Relaxed structures: CsH2PO4

A uniaxial stress strained CsH2PO4 along [001]. Positive strain is tensile. The atoms and the rest of the lattice relaxed, so that the only stress is the imposed one.

CsH2PO4 (P21/m), relaxed in AM05 (SIESTA):
{"group": "P2_1/m", "cell": {"a": 4.888, "b": 6.284, "c": 7.852, "beta": 104.1}, "sites": [["Cs", "2e", 0.2217, 0.75, 0.2692], ["H", "2b", 0.5, 0, 0], ["H", "2e", 0.1723, 0.25, 0.3399], ["O", "2e", 0.0191, 0.75, 0.6206], ["O", "2e", 0.4575, 0.25, 0.3248], ["O", "4f", 0.2991, 0.5449, 0.8828], ["P", "2e", 0.3042, 0.75, 0.7704]]}

CsH2PO4 (P21/m), -1.5% uniaxial strain along [001], relaxed in r2SCAN (our DFT code):
{"group": "P2_1/m", "cell": {"a": 4.923, "b": 6.326, "c": 7.764, "beta": 107.29}, "sites": [["Cs", "2e", 0.2332, 0.75, 0.2638], ["H", "2b", 0.5, 0, 0], ["H", "2e", 0.1713, 0.25, 0.3513], ["O", "2e", 0.0058, 0.75, 0.6101], ["O", "2e", 0.4697, 0.25, 0.3207], ["O", "4f", 0.2936, 0.5496, 0.8804], ["P", "2e", 0.2964, 0.75, 0.7672]]}

CsH2PO4 (P21/m), -1.5% uniaxial strain along [001], relaxed in PBEsol (our DFT code):
{"group": "P2_1/m", "cell": {"a": 4.894, "b": 6.311, "c": 7.711, "beta": 104.95}, "sites": [["Cs", "2e", 0.2196, 0.75, 0.265], ["H", "2b", 0.5, 0, 0], ["H", "2e", 0.1758, 0.25, 0.3467], ["O", "2e", 0.0123, 0.75, 0.6153], ["O", "2e", 0.4663, 0.25, 0.3282], ["O", "4f", 0.2967, 0.5478, 0.8817], ["P", "2e", 0.299, 0.75, 0.7671]]}

CsH2PO4 (P21/m), -1.5% uniaxial strain along [001], relaxed in AM05 (SIESTA):
{"group": "P2_1/m", "cell": {"a": 4.892, "b": 6.322, "c": 7.736, "beta": 103.75}, "sites": [["Cs", "2e", 0.22, 0.75, 0.2671], ["H", "2b", 0.5, 0, 0], ["H", "2e", 0.1735, 0.25, 0.3406], ["O", "2e", 0.0183, 0.75, 0.6194], ["O", "2e", 0.4588, 0.25, 0.3262], ["O", "4f", 0.2967, 0.5462, 0.8845], ["P", "2e", 0.3024, 0.75, 0.7704]]}

CsH2PO4 (P21/m), -3% uniaxial strain along [001], relaxed in r2SCAN (our DFT code):
{"group": "P2_1/m", "cell": {"a": 4.929, "b": 6.365, "c": 7.645, "beta": 106.95}, "sites": [["Cs", "2e", 0.2301, 0.75, 0.262], ["H", "2b", 0.5, 0, 0], ["H", "2e", 0.1715, 0.25, 0.3521], ["O", "2e", 0.0057, 0.75, 0.6086], ["O", "2e", 0.4704, 0.25, 0.3219], ["O", "4f", 0.2918, 0.5508, 0.882], ["P", "2e", 0.2952, 0.75, 0.7672]]}

CsH2PO4 (P21/m), -3% uniaxial strain along [001], relaxed in PBEsol (our DFT code):
{"group": "P2_1/m", "cell": {"a": 4.899, "b": 6.359, "c": 7.594, "beta": 104.71}, "sites": [["Cs", "2e", 0.2166, 0.75, 0.263], ["H", "2b", 0.5, 0, 0], ["H", "2e", 0.1782, 0.25, 0.3473], ["O", "2e", 0.0101, 0.75, 0.6142], ["O", "2e", 0.4689, 0.25, 0.3295], ["O", "4f", 0.294, 0.5494, 0.8838], ["P", "2e", 0.2964, 0.75, 0.7674]]}

CsH2PO4 (P21/m), -3% uniaxial strain along [001], relaxed in AM05 (SIESTA):
{"group": "P2_1/m", "cell": {"a": 4.898, "b": 6.365, "c": 7.618, "beta": 103.45}, "sites": [["Cs", "2e", 0.2178, 0.75, 0.2653], ["H", "2b", 0.5, 0, 0], ["H", "2e", 0.1756, 0.25, 0.3412], ["O", "2e", 0.0166, 0.75, 0.6183], ["O", "2e", 0.461, 0.25, 0.3279], ["O", "4f", 0.2945, 0.5475, 0.8863], ["P", "2e", 0.3002, 0.75, 0.7704]]}

CsH2PO4 (P21/m), -4.5% uniaxial strain along [001], relaxed in r2SCAN (our DFT code):
{"group": "P2_1/m", "cell": {"a": 4.935, "b": 6.408, "c": 7.527, "beta": 106.7}, "sites": [["Cs", "2e", 0.226, 0.75, 0.2599], ["H", "2b", 0.5, 0, 0], ["H", "2e", 0.1711, 0.25, 0.3536], ["O", "2e", 0.0061, 0.75, 0.6065], ["O", "2e", 0.4705, 0.25, 0.3235], ["O", "4f", 0.2907, 0.5521, 0.8831], ["P", "2e", 0.2948, 0.75, 0.7667]]}

CsH2PO4 (P21/m), -4.5% uniaxial strain along [001], relaxed in PBEsol (our DFT code):
{"group": "P2_1/m", "cell": {"a": 4.906, "b": 6.407, "c": 7.476, "beta": 104.41}, "sites": [["Cs", "2e", 0.2125, 0.75, 0.261], ["H", "2b", 0.5, 0, 0], ["H", "2e", 0.1793, 0.25, 0.3479], ["O", "2e", 0.0093, 0.75, 0.6131], ["O", "2e", 0.4704, 0.25, 0.3313], ["O", "4f", 0.2923, 0.5508, 0.8855], ["P", "2e", 0.2949, 0.75, 0.7674]]}

CsH2PO4 (P21/m), -4.5% uniaxial strain along [001], relaxed in AM05 (SIESTA):
{"group": "P2_1/m", "cell": {"a": 4.903, "b": 6.419, "c": 7.499, "beta": 103.23}, "sites": [["Cs", "2e", 0.2145, 0.75, 0.2635], ["H", "2b", 0.5, 0, 0], ["H", "2e", 0.1776, 0.25, 0.3418], ["O", "2e", 0.0148, 0.75, 0.6172], ["O", "2e", 0.4631, 0.25, 0.3294], ["O", "4f", 0.2924, 0.5491, 0.8881], ["P", "2e", 0.2981, 0.75, 0.7705]]}

CsH2PO4 (P21/m), -4.5% uniaxial strain along [001], other dimensions held, relaxed in r2SCAN (our DFT code):
{"group": "P2_1/m", "cell": {"a": 4.9, "b": 6.295, "c": 7.529, "beta": 107.24}, "sites": [["Cs", "2e", 0.2334, 0.75, 0.2595], ["H", "2b", 0.5, 0, 0], ["H", "2e", 0.1771, 0.25, 0.3587], ["O", "2e", 0.0012, 0.75, 0.6015], ["O", "2e", 0.4703, 0.25, 0.3238], ["O", "4f", 0.2881, 0.5487, 0.8804], ["P", "2e", 0.2916, 0.75, 0.7638]]}

CsH2PO4 (P21/m), -4.5% uniaxial strain along [001], other dimensions held, relaxed in PBEsol (our DFT code):
{"group": "P2_1/m", "cell": {"a": 4.874, "b": 6.27, "c": 7.477, "beta": 104.65}, "sites": [["Cs", "2e", 0.2203, 0.75, 0.2607], ["H", "2b", 0.5, 0, 0], ["H", "2e", 0.1824, 0.25, 0.3525], ["O", "2e", 0.0076, 0.75, 0.6085], ["O", "2e", 0.469, 0.25, 0.3325], ["O", "4f", 0.2911, 0.5467, 0.8826], ["P", "2e", 0.2935, 0.75, 0.7644]]}

CsH2PO4 (P21/m), -4.5% uniaxial strain along [001], other dimensions held, relaxed in AM05 (SIESTA):
{"group": "P2_1/m", "cell": {"a": 4.874, "b": 6.283, "c": 7.5, "beta": 103.44}, "sites": [["Cs", "2e", 0.221, 0.75, 0.2635], ["H", "2b", 0.5, 0, 0], ["H", "2e", 0.1816, 0.25, 0.3453], ["O", "2e", 0.0123, 0.75, 0.6137], ["O", "2e", 0.4633, 0.25, 0.3306], ["O", "4f", 0.2908, 0.5451, 0.886], ["P", "2e", 0.2958, 0.75, 0.7682]]}
